Orthorhombic Hf2AuB2 from first principles

This crystal was derived from Ti2AuB2 (Cmmm) by replacing Ti by Hf.

Our DFT code relaxed the cell in r2SCAN, with our DFT code's soft PAW datasets, plane waves to 500 eV, Gaussian smearing of 0.1 eV. A copy was also relaxed with PBEsol (our DFT code).

Computing times, on virtual CPUs of a shared AMD EPYC server
Method | k-points | One run
r2SCAN (our DFT code) | 12×11×12 | 92 s on 1 CPU
PBEsol (our DFT code) | 12×11×12 | 58 s on 1 CPU
MS0 (VASP) | 12×11×12 | not given
r2SCAN+SOC (our DFT code) | 12×11×12 | 87 s on 2 CPUs
HSE06 (our DFT code) | 10×9×10 | 35 s on 8 CPUs
HISS (our DFT code) | 10×9×10 | 37 s on 8 CPUs
One run is the wall time to compute the 5-atom cell from scratch, at fixed geometry with those k-points, plus any analysis of its bands, orbitals and charges, which differs between methods.

The plasma energy is the unscreened one, from the bands' slopes on the Fermi surface, which was sampled on a fine grid of its own, and not on the k-mesh. It is not the plasmon's energy, which is shifted by transitions between bands. Among metals that have been measured, Drude fits to optical data mostly come within 10% of such values for simple and noble metals. They are up to about 40% lower for transition metals and their compounds, and lower still for strongly correlated ones. The mean over directions is a root mean square. Spin-orbit coupling can matter with Au and Hf: in tests on metals with 5d elements, it lowered the plasma energy by 5% typically and 17% at most. The product ρλ of resistivity and mean free path follows from the Fermi surface alone, which was sampled on a fine grid of its own, and not on the k-mesh. It assumes one mean free path λ for all electrons, and gives neither ρ nor λ by itself. The smaller it is, the less resistivity a thin film's or wire's surfaces add. As a guide to real films it is rough: among metals that have been measured, fits to resistivity against thickness match it for some, and are larger for most, at times tenfold. The mean over directions is a harmonic one. Spin-orbit coupling can matter with Au and Hf: in tests on W and Pt, it raised ρλ by 10 to 25%.

The crystal is orthorhombic (Cmmm). Its primitive cell in JSON:
{"lattice_angstrom": [[3.1348, 0.0, 0.0], [0.0, 0.0, 3.4089], [1.5674, -6.4251, 0.0]], "species": ["B", "B", "Hf", "Hf", "Au"], "fractional": [[0.2795, 0.5, 0.441], [0.7205, 0.5, 0.559], [0.144, 0.0, 0.7121], [0.856, 0.0, 0.2879], [0.5, 0.5, 0.0]]}

Method | Formation energy (eV/atom) | Volume per atom (Å³) | Drude plasma energy (mean over directions), in eV | Resistivity times mean free path, ρλ (mean over directions), in 10⁻¹⁶ Ω m²
r2SCAN | −0.795 | 13.73 | 5.61 | 10.9
PBEsol | −0.799 | 13.45 | 5.52 | 10.7

It has no band gap in r2SCAN, and the states at the Fermi level are mainly Hf d. It has none in HSE06 or HISS either.

At 0 K, PBEsol finds an imaginary vibration in a supercell of 320 atoms, which may only come from too few k-points.